Orthorhombic Na3LiCr2O8 from first principles

Na3LiCr2O8 was built from Na2CrO4 (Cmcm) by replacing 25% of the Na by Li in an ordered pattern.

Method
VASP relaxed the cell in PBEsol, with PBE PAW potentials (Li_sv, O, Na_pv, Cr_pv), a 520 eV cutoff, Gaussian smearing of 0.02 eV. That geometry also served for the hybrid PBE0 (VASP). A copy was also relaxed with the machine-learned potential PET-OMAD-S.

Computing times, on virtual CPUs of a shared server
Method | k-points | One run
PBEsol (VASP) | 5×5×3 | 6.5 min on 1 CPU
PBE0 (VASP) | 3×3×2 | 11 min on 6 CPUs
PET-OMAD-S | n/a | under 1 s on 1 CPU
One run is the wall time to compute the 14-atom cell from scratch, at fixed geometry with those k-points, plus any analysis of its bands, orbitals and charges, which differs between methods.

The properties listed below are for a state with no moment on Cr.

Structure
The crystal is orthorhombic, Amm2 (No. 38), with a = 6.828 Å, b = 5.940 Å, c = 9.102 Å. Its sites are O 4c (0.201, 0, 0.242), 4c (0.309, 0, 0.757), 4e (1/2, 0.279, 0.476), 4d (0, 0.226, 0.036); Li 2b (1/2, 0, 0.154); Na 2a (0, 0, 0.818), 4c (0.254, 0, 0.499); Cr 2b (1/2, 0, 0.864), 2a (0, 0, 0.142).

Properties
Property | Method and value
Band gap (eV) | PBEsol gives 2.67, PBE0 gives 4.90
Formation energy (eV/atom) | PBEsol gives −1.989
Volume per atom (Å³) | PBEsol gives 13.18, PET-OMAD-S gives 13.25
Bulk modulus (GPa) | PET-OMAD-S gives 39

In PBEsol the gap is nearly direct; the valence edge is mainly O p; the conduction edge is mainly Cr d and O p. Local-orbital PBE in the program CP2K has no result, as its relaxation didn't settle in 14 steps.

Stability
At 0 K, PET-OMAD-S finds a vibration that is very soft or unstable. Its PBEsol energy of mixing from Na2CrO4 and Li2CrO4 in the Cmcm structure is +15 meV/atom.